Relaxed structures: Tl

In pure Tl, every Tl atom was replaced by Fe or Nb. Each began in the structure of Tl, and the atoms and the lattice relaxed within its symmetry.

Tl (Im-3m), relaxed in PBEsol (VASP):
{"group": "Im-3m", "cell": {"a": 3.851}, "sites": [["Tl", "2a", 0, 0, 0]]}

Tl (Im-3m), relaxed in r2SCAN (VASP):
{"group": "Im-3m", "cell": {"a": 3.915}, "sites": [["Tl", "2a", 0, 0, 0]]}

Tl (Im-3m), relaxed in revPBE (SIESTA):
{"group": "Im-3m", "cell": {"a": 4.063}, "sites": [["Tl", "2a", 0, 0, 0]]}

Nb (Im-3m), relaxed in revPBE (SIESTA):
{"group": "Im-3m", "cell": {"a": 3.33}, "sites": [["Nb", "2a", 0, 0, 0]]}
